Relaxed structures: BaSrCoWO6

One point defect at a time was put into BaSrCoWO6: Sr vacancy; W vacancy. The perfect cell has 40 atoms. Its lattice was held, and the atoms relaxed.

A neutral Sr vacancy in BaSrCoWO6 (F-43m), 40-atom cell, spin-polarized, not the ground state, relaxed in r2SCAN:
{"group": "P-43m", "cell": {"a": 7.993}, "sites": [["Ba", "1a", 0, 0, 0], ["Ba", "3c", 0, 0.5, 0.5], ["Co", "4e", 0.2506, 0.2506, 0.2506], ["O", "12i", 0.0075, 0.2489, 0.7511], ["O", "12i", 0.2426, 0.2426, 0.5099], ["Sr", "3d", 0, 0, 0.5], ["W", "4e", 0.2532, 0.2532, 0.7468]]}

A neutral Sr vacancy in BaSrCoWO6 (F-43m), 40-atom cell, spin-polarized, not the ground state, relaxed in PBEsol:
{"group": "P-43m", "cell": {"a": 7.936}, "sites": [["Ba", "1a", 0, 0, 0], ["Ba", "3c", 0, 0.5, 0.5], ["Co", "4e", 0.2499, 0.2499, 0.2499], ["O", "12i", 0.0064, 0.249, 0.751], ["O", "12i", 0.2432, 0.2432, 0.5077], ["Sr", "3d", 0, 0, 0.5], ["W", "4e", 0.2538, 0.2538, 0.7462]]}

A neutral W vacancy in BaSrCoWO6 (F-43m), 40-atom cell, spin-polarized, not the ground state, relaxed in r2SCAN:
39
Lattice="-7.9925 0 0 0 0 -7.9925 0 -7.9925 0" pbc="T T T"
Ba -7.939 -7.934 -7.932
Sr -4.081 -7.897 -7.891
Sr -7.923 -4.075 -7.906
Ba -4.055 -4.04 -7.937
O -2.065 -2.037 -7.897
O -0.081 -2.045 -6.076
O -3.726 -6.016 -6.005
Co -2.006 -5.992 -5.987
O -0.288 -5.973 -5.981
O -5.985 -3.716 -5.994
Co -6.002 -1.997 -5.989
W -2.005 -1.994 -5.987
O -6.025 -0.278 -5.971
O -1.989 -0.069 -6.043
O -2.053 -3.917 -5.913
O -3.929 -1.982 -5.921
Sr -7.91 -7.909 -4.08
Sr -4.116 -4.098 -4.092
O -1.906 -1.903 -4.08
Ba -4.049 -7.945 -4.036
Ba -7.958 -4.047 -4.041
O -2.012 -6.041 -3.913
O -6.072 -1.996 -3.918
O -5.991 -5.981 -3.712
O -4.095 -2.135 -2.1
O -0.083 -6.122 -2.033
Co -6.002 -5.993 -1.992
W -2.006 -5.992 -1.99
O -3.929 -5.874 -2.007
O -1.891 -4.085 -2.005
O -6.123 -3.921 -1.951
W -6.002 -1.997 -1.993
Co -2.01 -1.997 -1.993
O -5.888 -0.075 -1.982
O -2.144 -7.897 -1.901
O -7.909 -1.901 -1.949
O -6.007 -5.999 -0.274
O -1.975 -5.932 -0.064
O -5.919 -1.965 -0.07
